Relaxed structures: Mg3Zn3S5Se

One point defect at a time was put into Mg3Zn3S5Se: Zn-on-Mg antisite (next to 4 S); S vacancy (site 2 of 3); Zn vacancy (site 1 of 2). The perfect cell has 36 atoms. Its lattice was held, and the atoms relaxed.

A neutral Zn-on-Mg antisite (next to 4 S) in Mg3Zn3S5Se (Cm), 36-atom cell, relaxed in HSE06:
36
Lattice="1.1499 -5.9392 6.4618 1.1499 5.9392 6.4618 -9.1037 0 6.4448" pbc="T T T"
S -0.003 -0.057 0.738
Mg -0.075 -0.016 3.173
S -1.16 -2.043 4
S -1.154 2.032 3.984
Se -4.509 0.002 4.065
Mg -1.106 2.008 6.444
Mg -1.114 -2.001 6.46
Zn -4.563 0 6.535
S -2.304 0.003 7.216
S -2.236 -4.011 7.298
S -5.724 -1.93 7.276
S 1.192 -1.931 7.325
S -5.661 1.942 7.32
S 1.214 1.989 7.287
S -2.239 4.003 7.299
Zn -5.668 -2.021 9.643
Mg -2.354 0.001 9.645
Zn -2.231 -3.917 9.658
Zn 1.198 -2.024 9.692
Zn -5.653 2.032 9.687
Zn 1.194 2.037 9.653
Zn -2.232 3.917 9.663
S -3.439 -2.044 10.44
S -6.847 -3.895 10.452
Se -6.78 0 10.523
Se 0.062 0.009 10.513
S -3.425 2.044 10.461
S -6.845 3.893 10.528
Mg -6.806 -3.95 12.909
Mg -3.394 -2.003 12.904
Mg -3.407 2.007 12.918
Zn -6.81 3.935 12.909
Zn -6.804 0.015 12.992
Zn 0.039 -0.01 12.985
S -4.566 -0.005 13.7
Mg -4.625 -0.011 16.134

A neutral Zn-on-Mg antisite (next to 4 S) in Mg3Zn3S5Se (Cm), 36-atom cell, relaxed in PBEsol:
36
Lattice="1.1504 -5.9019 6.4162 1.1504 5.9019 6.4162 -9.0201 0 6.3839" pbc="T T T"
S -0.002 -0.074 0.712
Mg -0.074 -0.019 3.143
S -1.146 2.036 3.938
S -1.155 -2.051 3.957
Se -4.457 0.003 4.038
Mg -1.088 -1.995 6.412
Mg -1.079 2.003 6.393
Zn -4.52 0 6.484
S -2.287 0.003 7.146
S -5.68 -1.898 7.219
S 1.234 1.974 7.242
S -2.195 -4.006 7.252
S 1.206 -1.898 7.292
S -5.598 1.914 7.277
S -2.202 3.995 7.253
Zn -2.199 -3.898 9.582
Zn -5.614 -2.003 9.557
Zn 1.207 -2.007 9.629
Mg -2.326 0.002 9.569
Zn -5.595 2.017 9.614
Zn 1.198 2.022 9.579
Zn -2.201 3.899 9.588
S -3.409 -2.052 10.339
S -6.786 -3.851 10.354
Se -6.701 0 10.446
Se 0.087 0.01 10.441
S -3.39 2.052 10.369
S -6.783 3.847 10.452
Mg -6.73 -3.921 12.806
Mg -3.345 -1.999 12.799
Mg -3.358 2.006 12.821
Zn -6.733 3.902 12.805
Zn -6.724 0.02 12.891
Zn 0.065 -0.013 12.889
S -4.515 -0.006 13.587
Mg -4.571 -0.015 16.015

A neutral Zn-on-Mg antisite (next to 4 S) in Mg3Zn3S5Se (Cm), 36-atom cell, relaxed in r2SCAN:
36
Lattice="1.1496 -5.9217 6.4409 1.1496 5.9217 6.4409 -9.0669 0 6.418" pbc="T T T"
S -0.003 -0.065 0.726
Mg -0.073 -0.018 3.159
S -1.157 -2.047 3.979
S -1.151 2.034 3.962
Se -4.486 0.002 4.054
Mg -1.104 -1.998 6.438
Mg -1.096 2.006 6.42
Zn -4.545 0 6.513
S -2.298 0.003 7.185
S -2.219 -4.009 7.277
S -5.706 -1.916 7.251
S 1.197 -1.916 7.31
S -5.633 1.928 7.302
S 1.222 1.982 7.266
S -2.223 4 7.278
Zn -2.218 -3.909 9.623
Zn -5.645 -2.012 9.604
Mg -2.341 0.001 9.611
Zn 1.196 2.03 9.619
Zn -2.219 3.909 9.629
Zn 1.201 -2.015 9.663
Zn -5.628 2.024 9.655
S -6.82 -3.874 10.408
S -3.426 -2.048 10.394
S -3.41 2.047 10.419
Se -6.745 0 10.489
Se 0.073 0.01 10.48
S -6.818 3.872 10.494
Mg -6.773 -3.937 12.863
Mg -3.374 -2.001 12.857
Zn -6.769 0.018 12.947
Zn 0.05 -0.012 12.941
Mg -3.387 2.006 12.874
Zn -6.777 3.919 12.862
S -4.546 -0.005 13.65
Mg -4.6 -0.012 16.081

A neutral S vacancy (site 2 of 3) in Mg3Zn3S5Se (Cm), 36-atom cell, relaxed in HSE06:
35
Lattice="1.1499 -5.9392 6.4618 1.1499 5.9392 6.4618 -9.1037 0 6.4448" pbc="T T T"
S -0.005 0.041 0.745
Mg -0.065 0.012 3.191
S -1.153 -2.036 4.006
S -1.159 2.04 4.022
Se -4.542 -0.048 4.219
Mg -1.124 -2.004 6.484
Mg -1.158 1.969 6.484
Zn -4.715 -0.331 6.791
S 1.201 -1.931 7.306
S -2.361 -0.041 7.271
S -5.652 1.867 7.302
S 1.204 1.944 7.277
S -2.256 4 7.325
S -2.251 -4.013 7.364
Zn -5.578 -1.925 9.188
Zn 1.188 -2.02 9.68
Mg -2.353 0.007 9.701
Zn -5.664 2.028 9.655
Zn 1.23 2.046 9.656
Zn -2.251 3.938 9.701
Zn -2.26 -3.95 9.751
S -6.775 -3.791 10.314
S -3.47 -2.047 10.412
Se -6.739 -0.037 10.443
Se 0.08 0.024 10.532
S -3.447 2.068 10.527
S -6.825 3.922 10.468
Mg -6.763 -3.894 12.806
Mg -3.412 -2.035 12.883
Zn -6.783 -0.012 12.932
Mg -6.811 3.973 12.912
Zn 0.015 -0.008 13.004
Mg -3.397 2.095 12.988
S -4.546 0.03 13.666
Mg -4.593 0.032 16.105

A neutral S vacancy (site 2 of 3) in Mg3Zn3S5Se (Cm), 36-atom cell, relaxed in PBEsol:
35
Lattice="1.1504 -5.9019 6.4162 1.1504 5.9019 6.4162 -9.0201 0 6.3839" pbc="T T T"
S -0.008 0.045 0.72
Mg -0.066 0.014 3.162
S -1.147 -2.043 3.962
S -1.156 2.047 3.983
Se -4.495 -0.052 4.212
Mg -1.101 -2.005 6.44
Mg -1.138 1.956 6.441
Zn -4.687 -0.362 6.766
S -2.358 -0.053 7.21
S 1.222 1.919 7.225
S -2.217 -4.014 7.326
S 1.217 -1.901 7.269
S -5.586 1.822 7.252
S -2.222 3.99 7.283
Zn -5.519 -1.896 9.08
Zn 1.196 -2.003 9.617
Mg -2.331 0.01 9.638
Zn -5.607 2.019 9.577
Zn 1.235 2.03 9.574
Zn -2.224 3.918 9.631
Zn -2.232 -3.937 9.682
S -6.705 -3.732 10.191
S -3.452 -2.058 10.307
Se -6.654 -0.041 10.354
S -3.419 2.08 10.446
S -6.762 3.882 10.377
Se 0.106 0.028 10.459
Mg -6.682 -3.858 12.685
Mg -3.364 -2.036 12.778
Zn -6.7 -0.011 12.827
Mg -6.672 3.952 12.83
Zn 0.038 -0.014 12.909
Mg -3.363 2.14 12.914
S -4.487 0.038 13.537
Mg -4.533 0.031 15.971

A neutral S vacancy (site 2 of 3) in Mg3Zn3S5Se (Cm), 36-atom cell, relaxed in r2SCAN:
35
Lattice="1.1496 -5.9217 6.4409 1.1496 5.9217 6.4409 -9.0669 0 6.418" pbc="T T T"
S -0.009 0.051 0.736
Mg -0.063 0.015 3.181
S -1.149 -2.038 3.986
S -1.157 2.045 4.006
Se -4.522 -0.052 4.228
Mg -1.114 -2.001 6.464
Mg -1.156 1.96 6.467
Zn -4.717 -0.378 6.816
S -2.361 -0.047 7.246
S 1.207 -1.915 7.286
S -5.621 1.844 7.28
S 1.206 1.929 7.255
S -2.24 3.997 7.308
S -2.231 -4.012 7.352
Zn -5.538 -1.894 9.108
Zn 1.188 -2.01 9.647
Zn -5.64 2.023 9.616
Zn 1.237 2.041 9.623
Zn -2.251 -3.947 9.729
Mg -2.337 0.008 9.672
Zn -2.241 3.935 9.672
S -6.739 -3.756 10.252
S -3.459 -2.05 10.367
Se -6.701 -0.037 10.404
S -6.799 3.906 10.418
Se 0.095 0.028 10.501
S -3.433 2.073 10.486
Mg -6.724 -3.873 12.747
Mg -3.391 -2.039 12.837
Zn -6.747 -0.012 12.882
Mg -3.368 2.094 12.946
Mg -6.796 3.963 12.858
Zn 0.023 -0.009 12.962
S -4.523 0.031 13.611
Mg -4.561 0.037 16.048

A neutral Zn vacancy (site 1 of 2) in Mg3Zn3S5Se (Cm), 36-atom cell, relaxed in HSE06:
35
Lattice="1.1499 -5.9392 6.4618 1.1499 5.9392 6.4618 -9.1037 0 6.4448" pbc="T T T"
S -0.09 0 0.741
Mg 0.004 0 3.169
S -1.014 -2.093 3.955
S -1.014 2.093 3.955
Se -3.921 0 4.795
Mg -1.121 -2.103 6.377
Mg -1.121 2.103 6.377
S -2.486 0 6.571
S -5.676 -1.948 7.31
S 1.135 -1.896 7.294
S -5.676 1.948 7.31
S 1.135 1.896 7.294
S -2.276 -4.032 7.397
S -2.276 4.032 7.397
Zn -5.671 -2.079 9.57
Zn 1.2 -1.944 9.637
Mg -2.577 0 9.584
Zn 1.2 1.944 9.637
Zn -5.671 2.079 9.57
Zn -2.089 -3.917 9.774
Zn -2.089 3.917 9.774
S -3.429 -2.093 10.448
S -3.429 2.093 10.448
S -6.864 -3.907 10.518
Se -6.701 0 10.496
Se -0.096 0 10.456
S -6.864 3.907 10.518
Zn -6.818 0 12.926
Mg -6.771 -3.935 12.994
Mg -3.446 -2.055 12.95
Zn -0.031 0 12.99
Mg -3.446 2.055 12.95
Mg -6.771 3.935 12.994
S -4.563 0 13.692
Mg -4.974 0 16.028

A neutral Zn vacancy (site 1 of 2) in Mg3Zn3S5Se (Cm), 36-atom cell, relaxed in PBEsol:
35
Lattice="1.1504 -5.9019 6.4162 1.1504 5.9019 6.4162 -9.0201 0 6.3839" pbc="T T T"
S -0.104 0 0.715
Mg 0.001 0 3.146
S -1.011 -2.097 3.925
S -1.011 2.097 3.925
Se -3.911 0 4.775
Mg -1.086 -2.116 6.349
Mg -1.086 2.116 6.349
S -2.437 0 6.547
S -5.569 -1.877 7.248
S -5.569 1.877 7.248
S 1.162 -1.87 7.263
S 1.162 1.87 7.263
S -2.245 -4.034 7.365
S -2.245 4.034 7.365
Mg -2.617 0 9.362
Zn -5.606 -2.074 9.491
Zn -5.606 2.074 9.491
Zn 1.196 -1.911 9.584
Zn 1.196 1.911 9.584
Zn -2.068 -3.916 9.717
Zn -2.068 3.916 9.717
S -3.392 -2.095 10.346
S -3.392 2.095 10.346
S -6.806 -3.859 10.43
Se -6.615 0 10.406
Se -0.117 0 10.372
S -6.806 3.859 10.43
Mg -3.392 -2.05 12.84
Zn -6.737 0 12.818
Mg -3.392 2.05 12.84
Mg -6.673 -3.91 12.902
Zn -0.023 0 12.877
Mg -6.673 3.91 12.902
S -4.514 0 13.566
Mg -4.916 0 15.905

A neutral Zn vacancy (site 1 of 2) in Mg3Zn3S5Se (Cm), 36-atom cell, relaxed in r2SCAN:
35
Lattice="1.1496 -5.9217 6.4409 1.1496 5.9217 6.4409 -9.0669 0 6.418" pbc="T T T"
S -0.099 0 0.732
Mg 0.006 0 3.16
S -1.011 -2.097 3.938
S -1.011 2.097 3.938
Se -3.924 0 4.76
Mg -1.11 -2.103 6.36
Mg -1.11 2.103 6.36
S -2.481 0 6.565
S -5.641 -1.928 7.29
S 1.14 -1.882 7.281
S -5.641 1.928 7.29
S 1.14 1.882 7.281
S -2.263 -4.031 7.377
S -2.263 4.031 7.377
Zn -5.644 -2.074 9.539
Mg -2.591 0 9.475
Zn -5.644 2.074 9.539
Zn 1.203 -1.925 9.612
Zn 1.203 1.925 9.612
Zn -2.077 -3.908 9.74
Zn -2.077 3.908 9.74
S -3.412 -2.092 10.401
Se -0.104 0 10.417
S -3.412 2.092 10.401
S -6.835 -3.889 10.479
Se -6.664 0 10.465
S -6.835 3.889 10.479
Mg -3.424 -2.049 12.9
Zn -6.78 0 12.887
Zn -0.028 0 12.937
Mg -3.424 2.049 12.9
Mg -6.736 -3.922 12.951
Mg -6.736 3.922 12.951
S -4.54 0 13.647
Mg -4.906 0 15.994
